Relaxed structures: BaBiO2Cl

Biaxial strain was applied to BaBiO2Cl in the (001) plane. Positive strain is tensile. The atoms and the rest of the lattice relaxed, so that the only stress is the imposed one.

BaBiO2Cl (Cmcm), -2% biaxial strain in the (001) plane, relaxed in LDA:
{"group": "Cmcm", "cell": {"a": 5.667, "b": 12.3, "c": 5.681}, "sites": [["Ba", "4c", 0, 0.3775, 0.25], ["Bi", "4c", 0, 0.0806, 0.25], ["Cl", "4c", 0, 0.2544, 0.75], ["O", "8e", 0.2317, 0, 0]]}

BaBiO2Cl (Cmcm), -1% biaxial strain in the (001) plane, relaxed in LDA:
{"group": "Cmcm", "cell": {"a": 5.724, "b": 12.426, "c": 5.654}, "sites": [["Ba", "4c", 0, 0.3786, 0.75], ["Bi", "4c", 0, 0.0801, 0.75], ["Cl", "4c", 0, 0.2539, 0.25], ["O", "8e", 0.2305, 0, 0]]}

BaBiO2Cl (Cmcm), +1% biaxial strain in the (001) plane, relaxed in LDA:
{"group": "Cmcm", "cell": {"a": 5.84, "b": 12.677, "c": 5.604}, "sites": [["Ba", "4c", 0, 0.3809, 0.75], ["Bi", "4c", 0, 0.079, 0.75], ["Cl", "4c", 0, 0.2533, 0.25], ["O", "8e", 0.2282, 0, 0]]}

BaBiO2Cl (Cmcm), +2% biaxial strain in the (001) plane, relaxed in LDA:
{"group": "Cmcm", "cell": {"a": 5.898, "b": 12.802, "c": 5.581}, "sites": [["Ba", "4c", 0, 0.3822, 0.75], ["Bi", "4c", 0, 0.0784, 0.75], ["Cl", "4c", 0, 0.2535, 0.25], ["O", "8e", 0.227, 0, 0]]}

BaBiO2Cl (Cmcm), +2% biaxial strain in the (001) plane, other dimensions held, relaxed in LDA:
{"group": "Cmcm", "cell": {"a": 5.898, "b": 12.802, "c": 5.628}, "sites": [["Ba", "4c", 0, 0.3825, 0.75], ["Bi", "4c", 0, 0.0778, 0.75], ["Cl", "4c", 0, 0.2541, 0.25], ["O", "8e", 0.227, 0, 0]]}
